Relaxed structures: SnGeSb2Te5

Films of SnGeSb2Te5 with (010) faces were cut to different thicknesses. Each has the bulk's composition, and bare surfaces. Indices refer to the conventional cell of the ordered crystal (Cm). The in-plane lattice was held at the bulk's, and all atoms relaxed.

SnGeSb2Te5 (Cm), relaxed in PBE (VASP):
{"group": "Cm", "cell": {"a": 13.896, "b": 6.212, "c": 9.809, "beta": 134.63}, "sites": [["Ge", "2a", 0.2777, 0, 0.1925], ["Sb", "2a", 0.1156, 0, 0.4285], ["Sb", "2a", 0.3968, 0.5, 0.578], ["Sn", "2a", 0.002, 0.5, 0.0184], ["Te", "2a", 0.0083, 0, 0.0009], ["Te", "2a", 0.1062, 0.5, 0.4097], ["Te", "2a", 0.1976, 0, 0.7939], ["Te", "2a", 0.3018, 0.5, 0.1986], ["Te", "2a", 0.3941, 0, 0.5796]]}

The (010) surface of SnGeSb2Te5 (Cm), 6.2 Å film, relaxed in PBE (VASP):
18
Lattice="9.8889 -0.0001 0 -0.0455 9.8091 0 0 0 16.1063" pbc="T T F"
Te 2.97 0.97 6.19
Te 6.827 8.727 6.507
Sn 0.077 0.121 6.613
Te 8.828 3.03 6.602
Te 4.843 4.797 6.61
Te 0.93 6.657 6.552
Sb 3.879 8.07 6.699
Sb 5.917 1.928 6.773
Ge 2.14 3.956 6.884
Ge 7.062 8.861 9.222
Sb 0.95 6.832 9.334
Sb 8.846 3.165 9.407
Sn 4.998 5.026 9.493
Te 3.861 7.934 9.505
Te 9.765 9.701 9.497
Te 5.897 1.752 9.554
Te 1.905 3.822 9.599
Te 7.892 5.875 9.916

The (010) surface of SnGeSb2Te5 (Cm), 9.3 Å film, relaxed in PBE (VASP):
27
Lattice="9.8889 -0.0001 0 -0.0455 9.8091 0 0 0 19.2126" pbc="T T F"
Te 2.909 0.851 6.167
Sn 0.116 0.087 6.607
Sb 6.101 1.859 6.604
Te 8.843 2.876 6.556
Te 4.821 4.847 6.571
Te 1.018 6.664 6.573
Sb 3.799 7.94 6.57
Te 6.719 8.83 6.714
Ge 2.203 4.125 6.764
Te 5.864 1.866 9.606
Sb 8.77 3.158 9.606
Te 1.937 3.794 9.606
Sn 4.991 5.106 9.606
Te 7.884 5.907 9.606
Sb 0.977 6.788 9.606
Te 3.826 7.99 9.606
Ge 6.944 9.018 9.606
Te 9.748 9.695 9.606
Ge 2.203 4.125 12.448
Te 6.719 8.83 12.499
Sn 0.116 0.087 12.606
Sb 6.101 1.859 12.608
Te 4.821 4.847 12.642
Te 1.018 6.664 12.64
Sb 3.799 7.94 12.643
Te 8.843 2.876 12.657
Te 2.909 0.851 13.046

The (010) surface of SnGeSb2Te5 (Cm), 12.4 Å film, relaxed in PBE (VASP):
36
Lattice="9.8889 -0.0001 0 -0.0455 9.8091 0 0 0 22.3189" pbc="T T F"
Te 3.015 0.907 6.083
Te 4.821 4.776 6.417
Te 6.864 8.764 6.429
Te 8.859 3.029 6.465
Te 1 6.671 6.48
Sn 9.882 0.152 6.563
Sb 5.866 1.887 6.635
Sb 3.855 8.006 6.622
Ge 2.127 3.999 6.814
Ge 7.034 8.889 9.193
Sb 8.814 3.162 9.296
Sn 4.949 5.026 9.345
Sb 0.909 6.807 9.315
Te 5.94 1.775 9.468
Te 3.906 7.913 9.455
Te 9.767 9.716 9.464
Te 1.945 3.863 9.572
Te 7.924 5.88 9.762
Te 3.002 0.975 12.557
Te 6.867 8.767 12.747
Te 8.874 3.009 12.864
Te 4.846 4.811 12.855
Te 0.973 6.68 12.851
Sn 0.027 0.122 12.974
Sb 5.877 1.902 13.003
Sb 3.847 8.066 13.023
Ge 2.112 3.985 13.125
Ge 7.049 8.903 15.505
Sb 8.822 3.101 15.697
Sb 0.899 6.792 15.684
Te 5.967 1.767 15.838
Sn 4.915 5.057 15.756
Te 1.942 3.859 15.89
Te 3.892 7.933 15.854
Te 9.743 9.681 15.902
Te 7.937 5.812 16.236
